Relaxed structures: SnSSe

In SnSSe, every Sn atom was replaced by Ge or Zr. Each began in the structure of SnSSe, and the atoms and the lattice relaxed within its symmetry.

SnSSe (P3m1), relaxed in PBE+D3(BJ) (our DFT code):
{"group": "P3m1", "cell": {"a": 3.753, "c": 17.89}, "sites": [["S", "1a", 0, 0, 0.2505], ["S", "1a", 0, 0, 0.585], ["S", "1c", "2/3", "1/3", 0.7471], ["Se", "1a", 0, 0, 0.9085], ["Se", "1c", "2/3", "1/3", 0.0894], ["Se", "1c", "2/3", "1/3", 0.4222], ["Sn", "1b", "1/3", "2/3", 0.3321], ["Sn", "1b", "1/3", "2/3", 0.6661], ["Sn", "1b", "1/3", "2/3", 0.999]]}

SnSSe (P3m1), relaxed in r2SCAN+rVV10 (our DFT code):
{"group": "P3m1", "cell": {"a": 3.744, "c": 18.375}, "sites": [["S", "1a", 0, 0, 0.2538], ["S", "1a", 0, 0, 0.5876], ["S", "1c", "2/3", "1/3", 0.7439], ["Se", "1a", 0, 0, 0.9119], ["Se", "1c", "2/3", "1/3", 0.0861], ["Se", "1c", "2/3", "1/3", 0.4192], ["Sn", "1b", "1/3", "2/3", 0.3325], ["Sn", "1b", "1/3", "2/3", 0.6659], ["Sn", "1b", "1/3", "2/3", 0.9991]]}

SnSSe (P3m1), relaxed in LDA (SIESTA):
{"group": "P3m1", "cell": {"a": 3.745, "c": 17.483}, "sites": [["S", "1a", 0, 0, 0.2488], ["S", "1a", 0, 0, 0.5831], ["S", "1c", "2/3", "1/3", 0.7489], ["Se", "1a", 0, 0, 0.9064], ["Se", "1c", "2/3", "1/3", 0.0913], ["Se", "1c", "2/3", "1/3", 0.4243], ["Sn", "1b", "1/3", "2/3", 0.3323], ["Sn", "1b", "1/3", "2/3", 0.666], ["Sn", "1b", "1/3", "2/3", 0.9989]]}

GeSSe (P3m1), relaxed in PBE+D3(BJ) (our DFT code):
{"group": "P3m1", "cell": {"a": 3.501, "c": 17.673}, "sites": [["Ge", "1b", "1/3", "2/3", 0.3322], ["Ge", "1b", "1/3", "2/3", 0.6654], ["Ge", "1b", "1/3", "2/3", 0.9998], ["S", "1a", 0, 0, 0.2536], ["S", "1a", 0, 0, 0.5876], ["S", "1c", "2/3", "1/3", 0.7434], ["Se", "1a", 0, 0, 0.9121], ["Se", "1c", "2/3", "1/3", 0.0874], ["Se", "1c", "2/3", "1/3", 0.4185]]}

GeSSe (P3m1), relaxed in r2SCAN+rVV10 (our DFT code):
{"group": "P3m1", "cell": {"a": 3.503, "c": 18.096}, "sites": [["Ge", "1b", "1/3", "2/3", 0.3324], ["Ge", "1b", "1/3", "2/3", 0.6657], ["Ge", "1b", "1/3", "2/3", 0.9995], ["S", "1a", 0, 0, 0.2567], ["S", "1a", 0, 0, 0.5905], ["S", "1c", "2/3", "1/3", 0.7409], ["Se", "1a", 0, 0, 0.9155], ["Se", "1c", "2/3", "1/3", 0.0833], ["Se", "1c", "2/3", "1/3", 0.4155]]}

GeSSe (P3m1), relaxed in LDA (SIESTA):
{"group": "P3m1", "cell": {"a": 3.496, "c": 17.421}, "sites": [["Ge", "1b", "1/3", "2/3", 0.3322], ["Ge", "1b", "1/3", "2/3", 0.6654], ["Ge", "1b", "1/3", "2/3", 0.9994], ["S", "1a", 0, 0, 0.2523], ["S", "1a", 0, 0, 0.5861], ["S", "1c", "2/3", "1/3", 0.745], ["Se", "1a", 0, 0, 0.91], ["Se", "1c", "2/3", "1/3", 0.0889], ["Se", "1c", "2/3", "1/3", 0.4206]]}

ZrSSe (P3m1), relaxed in PBE+D3(BJ) (our DFT code):
{"group": "P3m1", "cell": {"a": 3.687, "c": 17.653}, "sites": [["S", "1a", 0, 0, 0.2509], ["S", "1a", 0, 0, 0.5844], ["S", "1c", "2/3", "1/3", 0.7472], ["Se", "1a", 0, 0, 0.9074], ["Se", "1c", "2/3", "1/3", 0.0908], ["Se", "1c", "2/3", "1/3", 0.4238], ["Zr", "1b", "1/3", "2/3", 0.3307], ["Zr", "1b", "1/3", "2/3", 0.6658], ["Zr", "1b", "1/3", "2/3", 0.999]]}

ZrSSe (P3m1), relaxed in r2SCAN+rVV10 (our DFT code):
{"group": "P3m1", "cell": {"a": 3.733, "c": 18.076}, "sites": [["S", "1a", 0, 0, 0.2541], ["S", "1a", 0, 0, 0.5875], ["S", "1c", "2/3", "1/3", 0.7441], ["Se", "1a", 0, 0, 0.911], ["Se", "1c", "2/3", "1/3", 0.0871], ["Se", "1c", "2/3", "1/3", 0.4204], ["Zr", "1b", "1/3", "2/3", 0.3309], ["Zr", "1b", "1/3", "2/3", 0.6658], ["Zr", "1b", "1/3", "2/3", 0.999]]}

ZrSSe (P3m1), relaxed in LDA (SIESTA):
{"group": "P3m1", "cell": {"a": 3.658, "c": 17.447}, "sites": [["S", "1a", 0, 0, 0.2509], ["S", "1a", 0, 0, 0.5838], ["S", "1c", "2/3", "1/3", 0.7475], ["Se", "1a", 0, 0, 0.9065], ["Se", "1c", "2/3", "1/3", 0.0912], ["Se", "1c", "2/3", "1/3", 0.4248], ["Zr", "1b", "1/3", "2/3", 0.3311], ["Zr", "1b", "1/3", "2/3", 0.6655], ["Zr", "1b", "1/3", "2/3", 0.9988]]}

GeSSe (P3m1), held on the lattice of SnSSe, relaxed in PBE+D3(BJ) (our DFT code):
{"group": "P3m1", "cell": {"a": 3.753, "c": 17.89}, "sites": [["Ge", "1b", "1/3", "2/3", 0.001], ["Ge", "1b", "1/3", "2/3", 0.2888], ["Ge", "1b", "1/3", "2/3", 0.7077], ["S", "1a", 0, 0, 0.2137], ["S", "1a", 0, 0, 0.6353], ["S", "1c", "2/3", "1/3", 0.7816], ["Se", "1a", 0, 0, 0.9191], ["Se", "1c", "2/3", "1/3", 0.0832], ["Se", "1c", "2/3", "1/3", 0.3697]]}

GeSSe (P3m1), held on the lattice of SnSSe, relaxed in LDA (SIESTA):
{"group": "P3m1", "cell": {"a": 3.745, "c": 17.49}, "sites": [["Ge", "1b", "1/3", "2/3", 0.2825], ["Ge", "1b", "1/3", "2/3", 0.717], ["Ge", "1b", "1/3", "2/3", 0.9978], ["S", "1a", 0, 0, 0.2048], ["S", "1a", 0, 0, 0.6437], ["S", "1c", "2/3", "1/3", 0.7941], ["Se", "1a", 0, 0, 0.913], ["Se", "1c", "2/3", "1/3", 0.082], ["Se", "1c", "2/3", "1/3", 0.3651]]}
